Relaxed structures: PbTiO2S

In PbTiO2S, every S atom was replaced by Se or Te. Each began in the structure of PbTiO2S, and the atoms and the lattice relaxed within its symmetry.

PbTiO2S (Pmm2), unstable to distortion according to a learned potential, relaxed in PBEsol (VASP):
{"group": "Pmm2", "cell": {"a": 3.737, "b": 4.866, "c": 4.376}, "sites": [["O", "1b", 0, 0.5, 0.4929], ["O", "1d", 0.5, 0.5, 0.9906], ["Pb", "1a", 0, 0, 0.0784], ["S", "1c", 0.5, 0, 0.5341], ["Ti", "1d", 0.5, 0.5, 0.5942]]}

PbTiO2Se (Pmm2), held on the lattice of PbTiO2S, relaxed in PBEsol (VASP):
{"group": "Pmm2", "cell": {"a": 3.735, "b": 4.866, "c": 4.382}, "sites": [["O", "1b", 0, 0.5, 0.5469], ["O", "1d", 0.5, 0.5, 0.019], ["Pb", "1a", 0, 0, 0.011], ["Se", "1c", 0.5, 0, 0.4915], ["Ti", "1d", 0.5, 0.5, 0.6218]]}
